Crystal record: In2As3Al3N8 (Pm)

In2As3Al3N8 was modelled from In2Ga3Al3N8 (Pm; itself made from InGa3N4 by substitution) by replacing Ga by As.

Method
Structure relaxed by PBE in the program VASP. Relaxed separately: the machine-learned potential PET-OMat-S.

Computing times, on virtual CPUs of a shared server
Method | k-points | One run
PBE (VASP) | 5×8×3 | 4.3 min on 2 CPUs
PET-OMat-S | n/a | under 1 s on 1 CPU
One run is the wall time to compute the 16-atom cell from scratch, at fixed geometry with those k-points, plus any analysis of its bands, orbitals and charges, which differs between methods.

An atom moved by 1.3 Å as the cell relaxed, so its bonds may not be those that it was built with. In PBE, the conduction edge lies off the points of symmetry and was only roughly located, which at times puts the electron mass 10% or more off. In PBE, the valence edge lies off the points of symmetry and was only roughly located, which at times puts the hole mass 10% or more off.

Properties
Band gap (eV): PBE gives 0.80
Formation energy (eV/atom): PBE gives −0.145, PET-OMat-S gives −0.198
Volume per atom (Å³): PBE gives 13.38, PET-OMat-S gives 13.34
Harmonic-mean electron mass (m_e): PBE gives 0.461
Harmonic-mean hole mass (m_e): PBE gives 1.07

In PBE the gap is nearly direct; the valence edge is mainly N p.

Stability
At 0 K, PET-OMat-S finds it unstable against strain.

Structure
The crystal is monoclinic (Pm). Its primitive cell in extended XYZ format, in Å:
16
Lattice="0.0176 0 -6.3916 0 -3.1645 0 -10.5855 0 0.0446" pbc="T T T"
N -0.559 -1.582 -0.783
N -5.473 -1.582 -1.087
N -3.046 0 -6.376
N -7.819 0 -6.352
N -1.085 0 -4.028
N -6.426 0 -3.348
N -3.823 -1.582 -3.993
N -9.008 -1.582 -4.305
Al -2.92 0 -4.329
Al -7.917 0 -4.386
Al -5.463 -1.582 -3.146
As -2.439 -1.582 -1.078
As -7.552 -1.582 -1.12
As -5.061 0 -6.253
In -10.367 0 -5.761
In -0.096 -1.582 -2.977

Al has 4 N at 1.82 to 2.06 Å; As has 3 N at 1.90 to 2.08 Å.